Relaxed structures: V2HfSi

A uniaxial stress strained V2HfSi along [001]. Positive strain is tensile. Indices refer to the conventional cell of the ordered crystal (Fm-3m). The atoms and the rest of the lattice relaxed, so that the only stress is the imposed one.

V2HfSi (Fm-3m), +1% uniaxial strain along [001], relaxed in PBEsol (GPAW) (doubtful):
{"group": "I4/mmm", "cell": {"a": 4.313, "c": 6.189}, "sites": [["Hf", "2a", 0, 0, 0], ["Si", "2b", 0, 0, 0.5], ["V", "4d", 0, 0.5, 0.25]]}

V2HfSi (Fm-3m), +2% uniaxial strain along [001], relaxed in PBEsol (GPAW) (doubtful):
{"group": "I4/mmm", "cell": {"a": 4.294, "c": 6.25}, "sites": [["Hf", "2a", 0, 0, 0], ["Si", "2b", 0, 0, 0.5], ["V", "4d", 0, 0.5, 0.25]]}

V2HfSi (Fm-3m), +3% uniaxial strain along [001], relaxed in PBEsol (GPAW) (doubtful):
{"group": "I4/mmm", "cell": {"a": 4.276, "c": 6.312}, "sites": [["Hf", "2a", 0, 0, 0], ["Si", "2b", 0, 0, 0.5], ["V", "4d", 0, 0.5, 0.25]]}

V2HfSi (Fm-3m), +3% uniaxial strain along [001], other dimensions held, relaxed in PBEsol (GPAW) (doubtful):
{"group": "I4/mmm", "cell": {"a": 4.333, "c": 6.312}, "sites": [["Hf", "2a", 0, 0, 0], ["Si", "2b", 0, 0, 0.5], ["V", "4d", 0, 0.5, 0.25]]}
